Computed properties of Ag2InBO4 (I-4)

Ag2InBO4 was built from Ag2AlBO4 (I-4) by replacing Al by In.

How was it computed?
Our DFT code relaxed the cell in HSE06, with our DFT code's soft PAW datasets, plane waves to 420 eV, Gaussian smearing of 0.1 eV. That geometry also served for r2SCAN+rVV10 (VASP). A copy was also relaxed with r2SCAN (our DFT code) and the machine-learned potential SevenNet-0.

Computing times, on virtual CPUs of a shared AMD EPYC server
Method | k-points | One run
HSE06 (our DFT code) | 10×10×10 | 70 s on 12 CPUs
HSE06 (VASP) | 3×3×3 | not given
r2SCAN (our DFT code) | 10×10×10 | 91 s on 1 CPU
r2SCAN+rVV10 (VASP) | 10×10×10 | not given
SevenNet-0 | n/a | under 1 s on 1 CPU
One run is the wall time to compute the 8-atom cell from scratch, at fixed geometry with those k-points, plus any analysis of its bands, orbitals and charges, which differs between methods. Semilocal runs correct the energies, forces and stresses of HSE06 (VASP) for a coarse k-mesh, and a single run's time leaves them out.

What does the calculation predict?
Property | Method and value
Band gap (eV) | HSE06 gives 1.42, r2SCAN gives 0.29, r2SCAN+rVV10 gives 0.24
Formation energy (eV/atom) | HSE06 gives −1.204, r2SCAN gives −1.320, SevenNet-0 gives −1.200
Volume per atom (Å³) | HSE06 gives 12.48, r2SCAN gives 12.43, SevenNet-0 gives 12.99
Highest phonon at Γ (cm⁻¹) | SevenNet-0 gives 797

In HSE06 the gap is indirect; the conduction edge is mainly Ag s and O s.

What is known of its stability?
At 0 K, PBEsol in our DFT code finds it unstable against strain.

Where are the atoms?
Tetragonal, I-4 (No. 82), with a = 4.951 Å, c = 8.145 Å
B 2c (0, 1/2, 1/4)
O 8g (0.148, 0.301, 0.352)
In 2b (0, 0, 1/2)
Ag 2a (0, 0, 0), 2d (1/2, 0, 1/4)